Relaxed structures: Ti4CuAl3

In Ti4CuAl3, one Al atom in 12 (site 2 of 2) was replaced by Ge or Sn. All runs used one cell of 32 atoms, in which the atoms and the lattice relaxed.

Ti4CuAl3 (P4/mmm), relaxed in PBEsol (VASP):
{"group": "P4/mmm", "cell": {"a": 2.789, "c": 15.688}, "sites": [["Al", "1b", 0, 0, 0.5], ["Al", "2g", 0, 0, 0.2408], ["Cu", "1a", 0, 0, 0], ["Ti", "2h", 0.5, 0.5, 0.1144], ["Ti", "2h", 0.5, 0.5, 0.3692]]}

Ge substituting for Al (site 2 of 2) in Ti4CuAl3 (P4/mmm), 1 in 12, relaxed in r2SCAN (VASP):
{"group": "I4/mmm", "cell": {"a": 5.608, "c": 31.51}, "sites": [["Al", "2b", 0, 0, 0.5], ["Al", "4c", 0, 0.5, 0], ["Al", "4e", 0, 0, 0.1292], ["Al", "4e", 0, 0, 0.371], ["Al", "8g", 0, 0.5, 0.1291], ["Cu", "4d", 0, 0.5, 0.25], ["Cu", "4e", 0, 0, 0.25], ["Ge", "2a", 0, 0, 0], ["Ti", "16m", 0.2496, 0.2496, 0.0647], ["Ti", "16m", 0.2499, 0.2499, 0.3074]]}

Ge substituting for Al (site 2 of 2) in Ti4CuAl3 (P4/mmm), 1 in 12, relaxed in PBEsol (VASP):
{"group": "I4/mmm", "cell": {"a": 5.572, "c": 31.304}, "sites": [["Al", "2b", 0, 0, 0.5], ["Al", "4c", 0, 0.5, 0], ["Al", "4e", 0, 0, 0.1293], ["Al", "4e", 0, 0, 0.371], ["Al", "8g", 0, 0.5, 0.1291], ["Cu", "4d", 0, 0.5, 0.25], ["Cu", "4e", 0, 0, 0.25], ["Ge", "2a", 0, 0, 0], ["Ti", "16m", 0.2494, 0.2494, 0.0646], ["Ti", "16m", 0.2499, 0.2499, 0.3073]]}

Sn substituting for Al (site 2 of 2) in Ti4CuAl3 (P4/mmm), 1 in 12, relaxed in r2SCAN (VASP):
{"group": "I4/mmm", "cell": {"a": 5.652, "c": 31.511}, "sites": [["Al", "2b", 0, 0, 0.5], ["Al", "4c", 0, 0.5, 0], ["Al", "4e", 0, 0, 0.1303], ["Al", "4e", 0, 0, 0.3692], ["Al", "8g", 0, 0.5, 0.1305], ["Cu", "4d", 0, 0.5, 0.25], ["Cu", "4e", 0, 0, 0.25], ["Sn", "2a", 0, 0, 0], ["Ti", "16m", 0.2473, 0.2473, 0.4329], ["Ti", "16m", 0.2497, 0.2497, 0.1931]]}

Sn substituting for Al (site 2 of 2) in Ti4CuAl3 (P4/mmm), 1 in 12, relaxed in PBEsol (VASP):
{"group": "I4/mmm", "cell": {"a": 5.612, "c": 31.315}, "sites": [["Al", "2b", 0, 0, 0.5], ["Al", "4c", 0, 0.5, 0], ["Al", "4e", 0, 0, 0.1303], ["Al", "4e", 0, 0, 0.3692], ["Al", "8g", 0, 0.5, 0.1305], ["Cu", "4d", 0, 0.5, 0.25], ["Cu", "4e", 0, 0, 0.2501], ["Sn", "2a", 0, 0, 0], ["Ti", "16m", 0.2473, 0.2473, 0.433], ["Ti", "16m", 0.2497, 0.2497, 0.1932]]}
